Relaxed structures: Pt4In3Ga

In Pt4In3Ga, every Ga atom was replaced by Al, Ge, Sn or Tl. Each began in the structure of Pt4In3Ga, and the atoms and the lattice relaxed within its symmetry.

Pt4In3Ga (started in I4/mmm), relaxed in optPBE-vdW (VASP):
{"group": "Fmmm", "cell": {"a": 6.486, "b": 6.488, "c": 13.582}, "sites": [["Ga", "4b", 0, 0, 0.5], ["In", "4a", 0, 0, 0], ["In", "8i", 0, 0, 0.2521], ["Pt", "16j", 0.25, 0.25, 0.117]]}

Pt4In3Al (I4/mmm), unstable to distortion according to a learned potential, relaxed in optPBE-vdW (VASP):
{"group": "I4/mmm", "cell": {"a": 4.556, "c": 13.651}, "sites": [["Al", "2b", 0, 0, 0.5], ["In", "2a", 0, 0, 0], ["In", "4e", 0, 0, 0.2513], ["Pt", "8g", 0, 0.5, 0.1142]]}

Pt4In3Al (started in I4/mmm), unstable to distortion according to a learned potential, relaxed in r2SCAN (our DFT code):
{"group": "Fmmm", "cell": {"a": 6.336, "b": 6.337, "c": 13.5}, "sites": [["Al", "4b", 0, 0, 0.5], ["In", "4a", 0, 0, 0], ["In", "8i", 0, 0, 0.2513], ["Pt", "16j", 0.25, 0.25, 0.1153]]}

Pt4In3Ge (I4/mmm), unstable to distortion according to a learned potential, relaxed in optPBE-vdW (VASP):
{"group": "I4/mmm", "cell": {"a": 4.722, "c": 13.047}, "sites": [["Ge", "2b", 0, 0, 0.5], ["In", "2a", 0, 0, 0], ["In", "4e", 0, 0, 0.2523], ["Pt", "8g", 0, 0.5, 0.1224]]}

Pt4In3Ge (I4/mmm), unstable to distortion according to a learned potential, relaxed in r2SCAN (our DFT code):
{"group": "I4/mmm", "cell": {"a": 4.653, "c": 12.815}, "sites": [["Ge", "2b", 0, 0, 0.5], ["In", "2a", 0, 0, 0], ["In", "4e", 0, 0, 0.2525], ["Pt", "8g", 0, 0.5, 0.1211]]}

Pt4In3Ge (I4/mmm), unstable to distortion according to a learned potential, relaxed in HSE06 (our DFT code):
{"group": "I4/mmm", "cell": {"a": 4.602, "c": 13.024}, "sites": [["Ge", "2b", 0, 0, 0.5], ["In", "2a", 0, 0, 0], ["In", "4e", 0, 0, 0.2518], ["Pt", "8g", 0, 0.5, 0.1202]]}

Pt4In3Sn (started in I4/mmm), relaxed in optPBE-vdW (VASP):
{"group": "Fmmm", "cell": {"a": 6.698, "b": 6.701, "c": 13.434}, "sites": [["In", "4a", 0, 0, 0], ["In", "8i", 0, 0, 0.2491], ["Pt", "16j", 0.25, 0.25, 0.1272], ["Sn", "4b", 0, 0, 0.5]]}

Pt4In3Sn (I4/mmm), relaxed in r2SCAN (our DFT code):
{"group": "I4/mmm", "cell": {"a": 4.71, "c": 12.92}, "sites": [["In", "2a", 0, 0, 0], ["In", "4e", 0, 0, 0.2492], ["Pt", "8g", 0, 0.5, 0.1243], ["Sn", "2b", 0, 0, 0.5]]}

Pt4In3Sn (started in I4/mmm), relaxed in HSE06 (our DFT code):
{"group": "Fmmm", "cell": {"a": 6.534, "b": 6.534, "c": 13.372}, "sites": [["In", "4a", 0, 0, 0], ["In", "8i", 0, 0, 0.2495], ["Pt", "16j", 0.25, 0.25, 0.1244], ["Sn", "4b", 0, 0, 0.5]]}

Pt4In3Tl (Fmmm), unstable to distortion according to a learned potential, relaxed in optPBE-vdW (VASP):
{"group": "Fmmm", "cell": {"a": 6.624, "b": 6.725, "c": 13.684}, "sites": [["In", "4a", 0, 0, 0], ["In", "8i", 0, 0, 0.2499], ["Pt", "16j", 0.25, 0.25, 0.133], ["Tl", "4b", 0, 0, 0.5]]}

Pt4In3Tl (Fmmm), unstable to distortion according to a learned potential, relaxed in r2SCAN (our DFT code):
{"group": "Fmmm", "cell": {"a": 6.466, "b": 6.643, "c": 13.506}, "sites": [["In", "4a", 0, 0, 0], ["In", "8i", 0, 0, 0.2498], ["Pt", "16j", 0.25, 0.25, 0.1314], ["Tl", "4b", 0, 0, 0.5]]}

Pt4In3Sn (Fmmm), held on the lattice of Pt4In3Ga, relaxed in PBEsol (our DFT code):
{"group": "Fmmm", "cell": {"a": 6.27, "b": 6.444, "c": 13.317}, "sites": [["In", "4a", 0, 0, 0], ["In", "8i", 0, 0, 0.2492], ["Pt", "16j", 0.25, 0.25, 0.1247], ["Sn", "4b", 0, 0, 0.5]]}

Pt4In3Sn (Fmmm), held on the lattice of Pt4In3Ga, relaxed in optPBE-vdW (VASP):
{"group": "Fmmm", "cell": {"a": 6.423, "b": 6.565, "c": 13.554}, "sites": [["In", "4a", 0, 0, 0], ["In", "8i", 0, 0, 0.2492], ["Pt", "16j", 0.25, 0.25, 0.1259], ["Sn", "4b", 0, 0, 0.5]]}

Pt4In3Sn (Fmmm), held on the lattice of Pt4In3Ga, relaxed in r2SCAN (our DFT code):
{"group": "Fmmm", "cell": {"a": 6.296, "b": 6.478, "c": 13.367}, "sites": [["In", "4a", 0, 0, 0], ["In", "8i", 0, 0, 0.2491], ["Pt", "16j", 0.25, 0.25, 0.1242], ["Sn", "4b", 0, 0, 0.5]]}

Pt4In3Sn (Fmmm), held on the lattice of Pt4In3Ga, relaxed in HSE06 (our DFT code):
{"group": "Fmmm", "cell": {"a": 6.302, "b": 6.496, "c": 13.278}, "sites": [["In", "4a", 0, 0, 0], ["In", "8i", 0, 0, 0.2494], ["Pt", "16j", 0.25, 0.25, 0.1239], ["Sn", "4b", 0, 0, 0.5]]}
